Relaxed structures: Mo3S5Te

In Mo3S5Te, a fraction x of the Mo atoms was replaced by Re. Every composition used one cell of 9 atoms with 3 of these sites, and the atoms and the lattice relaxed.

Mo3S5Te (Cm), relaxed in r2SCAN+D3(BJ) (our DFT code):
{"group": "Cm", "cell": {"a": 5.583, "b": 9.665, "c": 6.669, "beta": 105.71}, "sites": [["Mo", "2a", 0.0096, 0, 0.0055], ["Mo", "4b", 0.4978, 0.1701, 0.0053], ["S", "2a", 0.2439, 0.5, 0.2347], ["S", "4b", 0.0905, 0.1667, 0.7652], ["S", "4b", 0.2459, 0.1675, 0.2473], ["Te", "2a", 0.0721, 0.5, 0.7059]]}

Mo3S5Te (Cm), relaxed in BEEF-vdW (VASP):
{"group": "Cm", "cell": {"a": 5.621, "b": 9.733, "c": 7.054, "beta": 104.82}, "sites": [["Mo", "2a", 0.0087, 0, 0.0051], ["Mo", "4b", 0.498, 0.17, 0.005], ["S", "2a", 0.2388, 0.5, 0.2231], ["S", "4b", 0.0952, 0.1667, 0.7778], ["S", "4b", 0.2416, 0.167, 0.2346], ["Te", "2a", 0.0766, 0.5, 0.7185]]}

Mo3S5Te (Cm), relaxed in rev-vdW-DF2 (CP2K):
{"group": "Cm", "cell": {"a": 5.623, "b": 9.734, "c": 6.714, "beta": 105.64}, "sites": [["Mo", "2a", 0.0098, 0, 0.0058], ["Mo", "4b", 0.4978, 0.1701, 0.0056], ["S", "2a", 0.2445, 0.5, 0.2367], ["S", "4b", 0.0905, 0.1668, 0.764], ["S", "4b", 0.246, 0.1677, 0.2493], ["Te", "2a", 0.0712, 0.5, 0.7014]]}

ReMo2S5Te (Cm), relaxed in rVV10 (our DFT code):
{"group": "Cm", "cell": {"a": 5.657, "b": 9.737, "c": 6.67, "beta": 104.98}, "sites": [["Mo", "4b", 0.4908, 0.1737, 0.0066], ["Re", "2a", 0.0229, 0, 0.0078], ["S", "2a", 0.2434, 0.5, 0.2288], ["S", "4b", 0.09, 0.1662, 0.7588], ["S", "4b", 0.2417, 0.1667, 0.2554], ["Te", "2a", 0.0823, 0.5, 0.7037]]}

ReMo2S5Te (Cm), relaxed in BEEF-vdW (VASP):
{"group": "Cm", "cell": {"a": 5.621, "b": 9.683, "c": 6.951, "beta": 104.09}, "sites": [["Mo", "4b", 0.4908, 0.1738, 0.006], ["Re", "2a", 0.0218, 0, 0.007], ["S", "2a", 0.2376, 0.5, 0.2166], ["S", "4b", 0.0952, 0.1662, 0.7716], ["S", "4b", 0.2373, 0.1662, 0.2416], ["Te", "2a", 0.088, 0.5, 0.7196]]}

ReMo2S5Te (Cm), relaxed in HSE06+D3(BJ) (our DFT code):
{"group": "Cm", "cell": {"a": 5.459, "b": 9.387, "c": 6.371, "beta": 105.38}, "sites": [["Mo", "4b", 0.4908, 0.1732, 0.0065], ["Re", "2a", 0.0229, 0, 0.0079], ["S", "2a", 0.2479, 0.5, 0.2387], ["S", "4b", 0.0857, 0.1666, 0.7491], ["S", "4b", 0.2453, 0.1675, 0.2635], ["Te", "2a", 0.0796, 0.5, 0.6969]]}

ReMo2S5Te (Cm), relaxed in rev-vdW-DF2 (CP2K):
{"group": "Cm", "cell": {"a": 5.606, "b": 9.635, "c": 6.651, "beta": 104.84}, "sites": [["Mo", "4b", 0.4905, 0.1738, 0.0066], ["Re", "2a", 0.0236, 0, 0.008], ["S", "2a", 0.2449, 0.5, 0.2293], ["S", "4b", 0.0897, 0.1657, 0.7585], ["S", "4b", 0.2413, 0.1663, 0.2558], ["Te", "2a", 0.0825, 0.5, 0.7025]]}

Re2MoS5Te (Cm), relaxed in rVV10 (our DFT code):
{"group": "Cm", "cell": {"a": 5.596, "b": 9.877, "c": 6.646, "beta": 105.04}, "sites": [["Mo", "2a", 0.4721, 0.5, 0.9908], ["Re", "4b", 0.0062, 0.3123, 0.9932], ["S", "2a", 0.2778, 0, 0.7858], ["S", "4b", 0.2492, 0.3339, 0.7391], ["S", "4b", 0.4085, 0.3367, 0.2463], ["Te", "2a", 0.4283, 0, 0.2844]]}

Re2MoS5Te (Cm), relaxed in BEEF-vdW (VASP):
{"group": "Cm", "cell": {"a": 5.566, "b": 9.868, "c": 6.981, "beta": 104.22}, "sites": [["Mo", "2a", 0.4783, 0.5, 0.9916], ["Re", "4b", 0.0027, 0.3111, 0.9945], ["S", "2a", 0.2863, 0, 0.7992], ["S", "4b", 0.2527, 0.3362, 0.7567], ["S", "4b", 0.4019, 0.339, 0.2298], ["Te", "2a", 0.4268, 0, 0.2657]]}

Re2MoS5Te (Cm), relaxed in HSE06+D3(BJ) (our DFT code):
{"group": "Cm", "cell": {"a": 5.404, "b": 9.679, "c": 6.349, "beta": 105.84}, "sites": [["Mo", "2a", 0.4767, 0.5, 0.9897], ["Re", "4b", 0.001, 0.3103, 0.9948], ["S", "2a", 0.2779, 0, 0.7791], ["S", "4b", 0.2427, 0.3357, 0.7337], ["S", "4b", 0.4142, 0.3404, 0.2533], ["Te", "2a", 0.4358, 0, 0.2859]]}

Re2MoS5Te (Cm), relaxed in rev-vdW-DF2 (CP2K):
{"group": "Cm", "cell": {"a": 5.517, "b": 9.737, "c": 6.649, "beta": 104.73}, "sites": [["Mo", "2a", 0.4691, 0.5, 0.9911], ["Re", "4b", 0.0078, 0.3134, 0.9923], ["S", "2a", 0.2771, 0, 0.7854], ["S", "4b", 0.2506, 0.3322, 0.7387], ["S", "4b", 0.408, 0.3345, 0.2464], ["Te", "2a", 0.427, 0, 0.287]]}

Re3S5Te (Cm), relaxed in r2SCAN+D3(BJ) (our DFT code):
{"group": "Cm", "cell": {"a": 5.559, "b": 9.629, "c": 6.561, "beta": 105.02}, "sites": [["Re", "2a", 0.465, 0.5, 0.9895], ["Re", "4b", 0.0129, 0.3065, 0.9934], ["S", "2a", 0.2795, 0, 0.7991], ["S", "4b", 0.2479, 0.3363, 0.7369], ["S", "4b", 0.4094, 0.3391, 0.249], ["Te", "2a", 0.4211, 0, 0.271]]}

Re3S5Te (Cm), relaxed in BEEF-vdW (VASP):
{"group": "Cm", "cell": {"a": 5.604, "b": 9.683, "c": 6.919, "beta": 104.08}, "sites": [["Re", "2a", 0.0366, 0, 0.0095], ["Re", "4b", 0.4854, 0.1934, 0.0067], ["S", "2a", 0.2172, 0.5, 0.1911], ["S", "4b", 0.0954, 0.1617, 0.7613], ["S", "4b", 0.2471, 0.1636, 0.252], ["Te", "2a", 0.0842, 0.5, 0.741]]}

Re3S5Te (Cm), relaxed in rev-vdW-DF2 (CP2K):
{"group": "Cm", "cell": {"a": 5.559, "b": 9.579, "c": 6.619, "beta": 104.5}, "sites": [["Re", "2a", 0.0434, 0, 0.0111], ["Re", "4b", 0.4819, 0.1906, 0.0085], ["S", "2a", 0.2251, 0.5, 0.2027], ["S", "4b", 0.0905, 0.1642, 0.7484], ["S", "4b", 0.2487, 0.1665, 0.267], ["Te", "2a", 0.0834, 0.5, 0.7201]]}
